Crystal record: Ta2W2SSe7 (P3m1)

This crystal was derived from Nb2W2SSe7 (P3m1; itself made from WSe2 by substitution) by replacing Nb by Ta.

Method
Structure relaxed by PBE+D3(BJ) in a DFT program.

Computing times, on virtual CPUs of a shared Intel Xeon (Granite Rapids) server
Method | k-points | One run
PBE+D3(BJ) | 12×12×1 | 2.2 min on 1 CPU
r2SCAN+D3(BJ)-ATM | 12×12×1 | 90 s on 1 CPU
HSE06 | 6×6×1 | 4.6 min on 2 CPUs
One run is the wall time to compute the 12-atom cell from scratch, at fixed geometry with those k-points, plus any analysis of its bands, orbitals and charges, which differs between methods.

The density of states is a broadened average over interpolated bands, and can be 20% or more from the value at the Fermi level itself. The formation energy's elemental references include the S8 molecule.

Structure
The crystal is trigonal (P3m1). Its primitive cell in POSCAR format:
Ta2W2SSe7
1.0
1.6672 -2.8876 0
-3.3343 0 0
0 0 -25.2395
S Se Ta W
1 7 2 2
Direct
0 0 0.4391
0.6667 0.3333 0.5559
0 0 0.8058
0.6667 0.3333 0.6876
0 0 0.9414
0.6667 0.3333 0.0595
0 0 0.3133
0.6667 0.3333 0.195
0.6667 0.3333 0.8736
0 0 0.1272
0 0 0.6217
0.6667 0.3333 0.3798

Properties
Method | Formation energy (eV/atom) | Volume per atom (Å³) | Density of states within 0.4 eV of E_F (states/eV per atom)
PBE+D3(BJ) | −0.712 | 20.25 | 0.35

It has no band gap in PBE+D3(BJ), and the states at the Fermi level are mainly Ta d and Se p.